Orthorhombic AgCuPdSn from first principles

The starting structure is that of Pd2CuSn (P4/mmm), with 1/2 of the Pd replaced by Ag in one ordered arrangement.

Method
The geometry is from r2SCAN (our DFT code, 500 eV cutoff) under symmetry constraints. Single-point runs followed with the hybrid HSE06 (our DFT code) and RPA@r2SCAN (VASP). Values from PBEsol (VASP) follow a separate relaxation.

Computing times, on virtual CPUs of a shared AMD EPYC server
Method | k-points | One run
r2SCAN (our DFT code) | 8×8×10 | 47 s on 1 CPU
r2SCAN (VASP) | 8×8×10 | not given
PBEsol (VASP) | 8×8×10 | not given
r2SCAN+rVV10 (our DFT code) | 8×8×10 | 23 s on 1 CPU
HSE06 (our DFT code) | 7×7×8 | 54 s on 2 CPUs
RPA@r2SCAN (VASP) | n/a | not given
One run is the wall time to compute the 4-atom cell from scratch, at fixed geometry with those k-points, plus any analysis of its bands, orbitals and charges, which differs between methods. The RPA's time for a cell covers about twenty starts of its program, on the primitive cell and several k-meshes, which count as one run.

A machine-learned potential finds that this structure, once disturbed, distorts and gains at least 6 meV per atom. The RPA's numerical error is about 5 meV per atom in a crystal with a clear gap and 15 in one without, or at times three times that, so it doesn't resolve smaller differences. The Fermi velocity is from interpolated bands, which at times puts it 10 to 20% too low. HSE06 tends to make a metal's bands too wide and its moments too large, so a GGA is often nearer to measurement. The density of states is a broadened average over interpolated bands, and can be 20% or more from the value at the Fermi level itself.

Structure
The crystal is orthorhombic (Pmmm). Its primitive cell in POSCAR format:
AgCuPdSn
1.0
4.0856 0 0
0 4.2396 0
0 0 3.7481
Cu Pd Ag Sn
1 1 1 1
Direct
0 0.5 0.5
0.5 0 0.5
0.5 0.5 0
0 0 0

Properties
Property | r2SCAN | HSE06 | PBEsol | RPA@r2SCAN
Formation energy (eV/atom) | −0.118 | n/a | −0.175 | −0.195
Volume per atom (Å³) | 16.23 | n/a | 15.86 | n/a
Density of states at E_F (states/eV per atom) | 0.34 | 0.28 | 0.37 | n/a
Mean Fermi velocity (10⁵ m/s) | 9.4 | 10.8 | 8.8 | n/a

It has no band gap in r2SCAN. It has none in HSE06 either.

Stability
At 0 K, SG4 in the program VASP finds no imaginary vibration at the zone centre, though the machine-learned potential PET-OMat-S finds a vibration that is very soft or unstable.